Relaxed structures: Mn2S3

Hydrostatic pressure was applied to Mn2S3. The atoms and the lattice relaxed at each pressure.

Mn2S3 (R-3c), at 1.5 GPa, spin-polarized, relaxed in PBEsol (GPAW):
{"group": "R-3c", "cell": {"a": 5.66, "c": 15.418}, "sites": [["Mn", "12c", 0, 0, 0.1618], ["S", "18e", 0, 0.3265, 0.75]]}

Mn2S3 (R-3c), at 3 GPa, spin-polarized, relaxed in PBEsol (GPAW):
{"group": "R-3c", "cell": {"a": 5.64, "c": 15.313}, "sites": [["Mn", "12c", 0, 0, 0.162], ["S", "18e", 0, 0.3276, 0.75]]}

Mn2S3 (R-3c), at 4.5 GPa, spin-polarized, relaxed in PBEsol (GPAW):
{"group": "R-3c", "cell": {"a": 5.622, "c": 15.207}, "sites": [["Mn", "12c", 0, 0, 0.1622], ["S", "18e", 0, 0.3286, 0.25]]}

Mn2S3 (R-3c), at 6 GPa, spin-polarized, relaxed in PBEsol (GPAW):
{"group": "R-3c", "cell": {"a": 5.608, "c": 15.088}, "sites": [["Mn", "12c", 0, 0, 0.1624], ["S", "18e", 0, 0.3296, 0.75]]}
